Relaxed structures: WMoGeSi3

Films of WMoGeSi3 with (010) faces were cut to different thicknesses. Each has the bulk's composition, and bare surfaces. Indices refer to the conventional cell of the ordered crystal (Amm2). The in-plane lattice was held at the bulk's, and all atoms relaxed.

The (010) surface of WMoGeSi3 (Amm2), 4.6 Å film, relaxed in PBEsol (GPAW):
12
Lattice="7.9142 0 0 0 4.5646 0 0 0 15.2808" pbc="T T F"
Ge 6.605 0 6.19
Si 1.356 0 6.419
W 0.041 2.282 6.517
Si 5.176 2.282 6.529
Si 2.68 2.282 6.61
Mo 3.928 0 6.776
Mo 7.885 0 8.505
Si 6.637 2.282 8.67
Si 1.218 2.282 8.751
W 3.998 2.282 8.763
Si 5.314 0 8.862
Ge 2.647 0 9.091
